Ag5Ga4 (I4/mmm)

Ag5Ga4 was modelled from Ag5Al4 (Immm) by replacing Al by Ga.

The geometry is from PBEsol (VASP, 450 eV cutoff) under symmetry constraints. Values from the machine-learned potential PET-OMAD-S follow a separate relaxation.

Computing times, on virtual CPUs of a shared Intel Xeon server
Method | k-points | One run
PBEsol (VASP) | 9×9×9 | 3.6 min on 2 CPUs
r2SCAN (VASP) | 9×9×9 | 7.6 min on 2 CPUs
PET-OMAD-S | n/a | under 1 s on 1 CPU
One run is the wall time to compute the 9-atom cell from scratch, at fixed geometry with those k-points, plus any analysis of its bands, orbitals and charges, which differs between methods.

The density of states is a broadened average over interpolated bands, and can be 20% or more from the value at the Fermi level itself.

The crystal is tetragonal (I4/mmm). Its primitive cell in JSON:
{"lattice_angstrom": [[0.0, -3.9003, 0.0], [-4.371, 1.9501, 4.3713], [-4.371, -1.9501, -4.3713]], "species": ["Ga", "Ga", "Ga", "Ga", "Ag", "Ag", "Ag", "Ag", "Ag"], "fractional": [[0.3335, 0.667, 0.0], [0.6665, 0.333, 0.0], [0.6665, 0.0, 0.667], [0.3335, 0.0, 0.333], [0.0, 0.0, 0.0], [0.3295, 0.3295, 0.6705], [0.6705, 0.6705, 0.3295], [0.0, 0.3295, 0.3295], [0.0, 0.6705, 0.6705]]}

Formation energy (eV/atom): PBEsol gives −0.017, PET-OMAD-S gives −0.027
Volume per atom (Å³): PBEsol gives 16.56, PET-OMAD-S gives 16.51
Bulk modulus (GPa): PET-OMAD-S gives 87
Density of states at E_F (states/eV per atom): PBEsol gives 0.31

It has no band gap in PBEsol.

At 0 K, PET-OMAD-S finds no imaginary vibration in a supercell of 72 atoms.